Relaxed structures: Zn2HfO4

In Zn2HfO4, one Zn atom in 10 was replaced by Ga or Sb. All runs used one cell of 35 atoms, in which the atoms and the lattice relaxed.

Zn2HfO4 (C2/m), relaxed in HISS:
{"group": "C2/m", "cell": {"a": 11.114, "b": 3.249, "c": 5.161, "beta": 106.96}, "sites": [["Hf", "2a", 0, 0, 0], ["O", "4i", 0.0793, 0.5, 0.853], ["O", "4i", 0.1474, 0, 0.3601], ["Zn", "4i", 0.1634, 0.5, 0.5843]]}

Ga substituting for Zn in Zn2HfO4 (C2/m), 1 in 10, relaxed in r2SCAN:
35
Lattice="-5.5682 4.8745 0.0191 -4.0334 -4.8743 -4.9625 -1.5346 -6.4992 4.9816" pbc="T T T"
O -5.141 -3.274 -4.239
O -8.429 -0.008 -3.178
O -8.527 -3.245 -3.128
Zn -6.495 -3.257 -2.91
Ga -6.525 -0.002 -2.893
Zn -3.146 -3.241 -2.05
Zn -8.66 -4.876 -1.985
Zn -8.714 -1.632 -1.999
O -6.639 -4.875 -1.772
O -6.597 -1.557 -1.831
O -6.598 1.56 -1.838
O -4.48 -6.497 -0.664
O -10.019 -4.867 -0.662
O -4.45 -3.255 -0.676
O -4.429 0.004 -0.667
Hf -5.568 -8.148 0.017
Hf -5.571 -4.85 0.025
Hf -5.542 1.623 0.045
Hf -5.545 -1.612 0.057
O -6.708 -3.228 0.695
O -1.116 -1.625 0.702
O -6.692 0.005 0.714
O -6.762 -6.501 0.78
O -4.502 -8.123 1.823
O -4.511 -4.871 1.822
O -4.494 -1.623 1.829
Zn -2.478 -4.864 2.022
Zn -8.045 -3.249 2.037
Zn -2.449 -1.626 2.06
Zn -4.643 -6.495 2.951
Zn -4.632 -3.252 2.966
O -2.596 -6.501 3.161
O -2.608 -3.253 3.19
O -5.986 -3.258 4.29
Hf -7.122 -1.636 4.955

Ga substituting for Zn in Zn2HfO4 (C2/m), 1 in 10, relaxed in PBEsol:
35
Lattice="-5.555 4.8618 0.0093 -4.033 -4.8621 -4.9763 -1.5223 -6.4825 4.9854" pbc="T T T"
O -5.136 -3.263 -4.254
O -8.506 -3.24 -3.155
O -8.417 -0.008 -3.202
Zn -6.476 -3.249 -2.915
Ga -6.506 -0.002 -2.896
Zn -3.153 -3.232 -2.072
Zn -8.651 -4.866 -2.013
Zn -8.706 -1.629 -2.031
O -6.631 -4.863 -1.779
O -6.596 -1.561 -1.831
O -6.597 1.564 -1.837
O -4.468 -6.48 -0.676
O -9.996 -4.857 -0.682
O -4.44 -3.245 -0.687
O -4.428 0.003 -0.686
Hf -5.553 -8.127 0.005
Hf -5.555 -4.838 0.013
Hf -5.533 -1.609 0.049
Hf -5.53 1.619 0.037
O -6.688 -3.222 0.688
O -1.112 -1.62 0.704
O -6.674 0.004 0.706
O -6.737 -6.485 0.765
O -4.482 -8.101 1.808
O -4.491 -4.857 1.808
O -4.474 -1.619 1.816
Zn -2.46 -4.852 2.033
Zn -8.013 -3.242 2.037
Zn -2.43 -1.622 2.07
Zn -4.638 -6.478 2.933
Zn -4.624 -3.243 2.952
O -2.591 -6.485 3.168
O -2.6 -3.245 3.196
O -5.963 -3.249 4.286
Hf -1.543 -6.493 4.94

Ga substituting for Zn in Zn2HfO4 (C2/m), 1 in 10, relaxed in r2SCAN+D3(BJ)-ATM:
35
Lattice="-5.5191 4.8643 0.0423 -3.9774 -4.8645 -4.9488 -1.5418 -6.4856 4.9905" pbc="T T T"
O -5.106 -3.267 -4.258
O -8.463 -3.238 -3.072
O -8.363 -0.009 -3.123
Zn -6.43 -3.253 -2.906
Ga -6.457 -0.002 -2.885
Zn -3.103 -3.235 -2.014
Zn -8.573 -4.867 -1.93
Zn -8.621 -1.629 -1.938
O -6.549 -4.868 -1.768
O -6.507 -1.556 -1.827
O -6.507 1.56 -1.833
O -4.412 -6.484 -0.608
O -9.902 -4.857 -0.583
O -4.382 -3.248 -0.622
O -4.362 0.004 -0.613
Hf -5.519 -8.132 0.04
Hf -5.522 -4.841 0.048
Hf -5.498 -1.609 0.079
Hf -5.494 1.62 0.068
O -6.68 -3.221 0.681
O -1.137 -1.622 0.667
O -6.663 0.005 0.702
O -6.731 -6.488 0.773
O -4.493 -8.107 1.866
O -4.504 -4.861 1.864
O -4.488 -1.62 1.87
Zn -2.469 -4.852 2.012
Zn -7.987 -3.241 2.048
Zn -2.442 -1.623 2.046
Zn -4.609 -6.481 2.995
Zn -4.599 -3.245 3.009
O -2.561 -6.487 3.149
O -2.573 -3.245 3.181
O -5.924 -3.25 4.356
Hf -1.561 -6.496 4.945

Sb substituting for Zn in Zn2HfO4 (C2/m), 1 in 10, spin-polarized, relaxed in r2SCAN:
35
Lattice="-5.8069 4.8819 -0.0486 -4.2215 -4.8294 -4.7933 -1.5544 -6.5239 4.8552" pbc="T T T"
O -5.395 -3.165 -4.093
O -8.863 -3.219 -3.087
O -9.193 0.033 -3.02
Zn -6.8 -3.168 -2.812
Zn -8.982 -4.82 -1.878
Zn -3.2 -3.209 -1.904
Zn -8.964 -1.593 -1.926
O -6.928 1.42 -1.929
O -6.91 -4.829 -1.67
O -7.027 -1.646 -1.598
O -10.567 -4.919 -0.793
O -4.627 -6.513 -0.693
O -4.604 -3.168 -0.667
O -4.647 0.001 -0.719
Hf -5.693 -8.155 0.034
Hf -5.633 -4.806 0.006
Hf -5.799 -1.579 0.033
Hf -0.213 -0.04 -0.014
Hf -5.768 1.59 -0.03
O -1.252 -1.721 0.626
O -6.788 -3.264 0.832
O -6.901 0.04 0.769
O -6.491 -6.447 1.083
Sb -8.531 -6.368 1.253
O -4.514 -8.211 1.762
O -4.494 -4.789 1.762
O -4.615 -1.591 1.789
Zn -8.326 -3.278 1.934
Zn -2.593 -1.63 1.978
Zn -2.52 -4.833 2.078
Zn -4.889 -6.49 2.733
Zn -4.831 -3.211 2.889
O -2.806 -6.533 3.077
O -2.758 -3.176 3.207
O -6.338 -3.249 4.07

Sb substituting for Zn in Zn2HfO4 (C2/m), 1 in 10, spin-polarized, relaxed in PBEsol:
35
Lattice="-5.8029 4.8667 -0.0392 -4.2178 -4.8226 -4.7847 -1.5553 -6.497 4.8305" pbc="T T T"
O -5.39 -3.162 -4.096
O -8.854 -3.219 -3.071
O -9.192 0.021 -3.001
Zn -6.797 -3.154 -2.821
Zn -8.97 -4.816 -1.864
Zn -3.197 -3.211 -1.891
Zn -8.967 -1.605 -1.913
O -6.93 1.417 -1.895
O -6.904 -4.813 -1.681
O -7.005 -1.585 -1.646
O -10.543 -4.917 -0.774
O -4.624 -6.489 -0.688
O -4.608 -3.159 -0.664
O -4.642 0.005 -0.713
Hf -5.684 -8.133 0.024
Hf -5.647 -4.793 0.006
Hf -5.791 -1.57 0.028
Hf -0.212 -0.038 -0.017
Hf -5.765 1.589 -0.029
O -1.245 -1.716 0.621
O -6.803 -3.241 0.797
O -6.894 0.038 0.767
O -6.489 -6.44 1.069
Sb -8.544 -6.387 1.257
O -4.517 -8.186 1.754
O -4.501 -4.766 1.757
O -4.61 -1.584 1.776
Zn -8.327 -3.282 1.915
Zn -2.587 -1.618 1.962
Zn -2.523 -4.818 2.055
Zn -4.887 -6.469 2.72
Zn -4.817 -3.194 2.895
O -2.803 -6.515 3.048
O -2.752 -3.163 3.186
O -6.322 -3.225 4.069

Sb substituting for Zn in Zn2HfO4 (C2/m), 1 in 10, spin-polarized, relaxed in r2SCAN+D3(BJ)-ATM:
35
Lattice="-5.7967 4.8736 -0.042 -4.2092 -4.8217 -4.776 -1.5543 -6.5096 4.8375" pbc="T T T"
O -5.385 -3.163 -4.078
O -8.847 -3.213 -3.066
O -9.17 0.032 -3.001
Zn -6.79 -3.16 -2.804
Zn -8.962 -4.811 -1.859
Zn -3.18 -3.208 -1.883
Zn -8.945 -1.591 -1.908
O -6.912 1.413 -1.917
O -6.895 -4.819 -1.664
O -7.006 -1.624 -1.606
O -10.548 -4.91 -0.785
O -4.616 -6.5 -0.687
O -4.593 -3.161 -0.663
O -4.631 0.003 -0.708
Hf -5.68 -8.14 0.039
Hf -5.623 -4.797 0.011
Hf -5.786 -1.574 0.035
Hf -0.215 -0.039 -0.013
Hf -5.759 1.588 -0.028
O -1.256 -1.72 0.619
O -6.781 -3.255 0.825
O -6.894 0.04 0.767
O -6.479 -6.437 1.089
Sb -8.519 -6.365 1.243
O -4.504 -8.199 1.761
O -4.488 -4.775 1.762
O -4.61 -1.585 1.788
Zn -8.31 -3.274 1.93
Zn -2.592 -1.624 1.968
Zn -2.516 -4.82 2.07
Zn -4.877 -6.478 2.729
Zn -4.82 -3.202 2.891
O -2.802 -6.52 3.061
O -2.756 -3.165 3.197
O -6.33 -3.239 4.059

Sb substituting for Zn in Zn2HfO4 (C2/m), 1 in 10, spin-polarized, relaxed in HSE06:
35
Lattice="-5.8135 4.8942 -0.0622 -4.2358 -4.8398 -4.827 -1.5471 -6.5429 4.8833" pbc="T T T"
O -5.395 -3.171 -4.115
O -8.873 -3.226 -3.135
O -9.209 0.035 -3.063
Zn -6.802 -3.176 -2.819
Zn -3.24 -3.206 -1.956
Zn -8.986 -1.597 -1.972
Zn -9.007 -4.835 -1.937
O -6.945 1.432 -1.949
O -6.925 -4.844 -1.68
O -7.057 -1.674 -1.585
O -10.574 -4.926 -0.809
O -4.645 -6.529 -0.712
O -4.624 -3.177 -0.688
O -4.67 0.001 -0.744
Hf -5.702 -8.173 0.023
Hf -5.644 -4.82 -0.004
Hf -5.81 -1.585 0.021
Hf -0.198 -0.038 -0.014
Hf -5.774 1.595 -0.036
O -1.234 -1.719 0.641
O -6.782 -3.277 0.842
O -6.896 0.041 0.77
O -6.501 -6.462 1.062
Sb -8.534 -6.371 1.281
O -4.514 -8.221 1.754
O -4.492 -4.811 1.75
O -4.607 -1.601 1.776
Zn -8.326 -3.282 1.951
Zn -2.578 -1.639 2.008
Zn -2.517 -4.854 2.1
Zn -4.897 -6.505 2.731
Zn -4.842 -3.225 2.867
O -2.801 -6.55 3.112
O -2.753 -3.196 3.227
O -6.334 -3.262 4.085

Sb substituting for Zn in Zn2HfO4 (C2/m), 1 in 10, spin-polarized, relaxed in HISS:
35
Lattice="-5.7825 4.8817 -0.0628 -4.2135 -4.827 -4.7992 -1.5406 -6.5291 4.8602" pbc="T T T"
O -5.369 -3.161 -4.084
O -8.829 -3.219 -3.115
O -9.16 0.037 -3.039
Zn -6.769 -3.175 -2.8
Zn -8.936 -1.591 -1.963
O -6.903 1.426 -1.953
Zn -8.965 -4.82 -1.93
Zn -3.223 -3.197 -1.946
O -6.889 -4.835 -1.672
O -7.024 -1.685 -1.572
O -10.522 -4.915 -0.807
O -4.616 -6.516 -0.707
O -4.594 -3.169 -0.682
O -4.644 -0.002 -0.743
Hf -5.673 -8.153 0.03
Hf -5.608 -4.81 -0.003
Hf -5.781 -1.584 0.024
Hf -0.196 -0.036 -0.01
Hf -5.749 1.59 -0.041
O -1.235 -1.716 0.638
O -6.748 -3.274 0.845
O -6.865 0.041 0.768
O -6.466 -6.445 1.064
Sb -8.481 -6.348 1.269
O -4.487 -8.204 1.754
O -4.47 -4.801 1.75
O -4.587 -1.599 1.775
Zn -8.281 -3.266 1.947
Zn -2.567 -1.638 2
Zn -2.505 -4.841 2.094
Zn -4.868 -6.49 2.723
Zn -4.818 -3.219 2.853
O -2.788 -6.532 3.096
O -2.74 -3.188 3.209
O -6.305 -3.258 4.058
